Relaxed structures: WS2

In a sheet of WS2, every S atom was replaced by O, Se or Te. Each began in the structure of WS2, and the atoms and the in-plane lattice relaxed within its symmetry.

A sheet of WO2, relaxed in PBE (GPAW):
3
Lattice="2.8338 0 0 -1.4169 2.4541 0 0 0 15.5775" pbc="T T F"
O 0 1.636 6.552
W 1.417 0.818 7.789
O 0 1.636 9.026

A sheet of WTe2, relaxed in PBE (GPAW):
3
Lattice="3.5498 0 0 -1.7749 3.0742 0 0 0 16.6369" pbc="T T F"
Te 0 2.049 6.506
W 1.775 1.025 8.318
Te 0 2.049 10.131
